Relaxed structures: Ag3Sn

One point defect at a time was put into Ag3Sn: Sn-on-Ag antisite (site 1 of 2); Ag-on-Sn antisite. The perfect cell has 32 atoms. Its lattice was held, and the atoms relaxed.

A neutral Sn-on-Ag antisite (site 1 of 2) in Ag3Sn (Pmmn), 32-atom cell, relaxed in PBE (VASP):
{"group": "Imm2", "cell": {"a": 9.754, "b": 12.117, "c": 10.517}, "sites": [["Ag", "2a", 0, 0, 0.4121], ["Ag", "2b", 0, 0.5, 0.415], ["Ag", "2b", 0, 0.5, 0.9107], ["Ag", "4d", 0, 0.1252, 0.1697], ["Ag", "4d", 0, 0.1282, 0.6627], ["Ag", "4d", 0, 0.3731, 0.6705], ["Ag", "4d", 0, 0.377, 0.1695], ["Ag", "8e", 0.246, 0.3726, 0.3296], ["Ag", "8e", 0.2476, 0.126, 0.3326], ["Ag", "8e", 0.2483, 0.2485, 0.0868], ["Sn", "2a", 0, 0, 0.9053], ["Sn", "4c", 0.2425, 0.5, 0.5898], ["Sn", "4c", 0.2498, 0.5, 0.0825], ["Sn", "4d", 0, 0.2504, 0.4172], ["Sn", "4d", 0, 0.2583, 0.9186]]}

A neutral Ag-on-Sn antisite in Ag3Sn (Pmmn), 32-atom cell, relaxed in PBE (VASP):
{"group": "Imm2", "cell": {"a": 9.754, "b": 12.117, "c": 10.517}, "sites": [["Ag", "2a", 0, 0, 0.8328], ["Ag", "4c", 0.2468, 0, 0.6644], ["Ag", "4c", 0.2497, 0.5, 0.6631], ["Ag", "4d", 0, 0.122, 0.0785], ["Ag", "4d", 0, 0.1247, 0.5865], ["Ag", "4d", 0, 0.2454, 0.8361], ["Ag", "4d", 0, 0.25, 0.338], ["Ag", "4d", 0, 0.3734, 0.0799], ["Ag", "4d", 0, 0.3749, 0.5803], ["Ag", "8e", 0.2475, 0.1225, 0.9174], ["Ag", "8e", 0.2498, 0.1253, 0.4189], ["Sn", "2a", 0, 0, 0.3378], ["Sn", "2b", 0, 0.5, 0.3306], ["Sn", "2b", 0, 0.5, 0.8329], ["Sn", "8e", 0.2499, 0.2495, 0.6668]]}
